Relaxed structures: In3NAs2

In In3NAs2, every In atom was replaced by Al or Ga. Each began in the structure of In3NAs2, and the atoms and the lattice relaxed within its symmetry.

In3NAs2 (Imm2), relaxed in PBE+D3 (CP2K):
{"group": "Imm2", "cell": {"a": 4.069, "b": 12.367, "c": 5.73}, "sites": [["As", "4d", 0, 0.336, 0.0059], ["In", "2b", 0, 0.5, 0.3056], ["In", "4d", 0, 0.1439, 0.2186], ["N", "2a", 0, 0, 0.9955]]}

Al3NAs2 (Imm2), relaxed in PBE+D3 (CP2K):
{"group": "Imm2", "cell": {"a": 3.706, "b": 11.272, "c": 5.165}, "sites": [["Al", "2b", 0, 0.5, 0.3193], ["Al", "4d", 0, 0.139, 0.2103], ["As", "4d", 0, 0.3369, 0.0053], ["N", "2a", 0, 0, 0.9996]]}

Ga3NAs2 (Imm2), relaxed in PBE+D3 (CP2K):
{"group": "Imm2", "cell": {"a": 3.77, "b": 11.371, "c": 5.28}, "sites": [["As", "4d", 0, 0.3356, 0.004], ["Ga", "2b", 0, 0.5, 0.3076], ["Ga", "4d", 0, 0.1408, 0.2178], ["N", "2a", 0, 0, 0.9988]]}
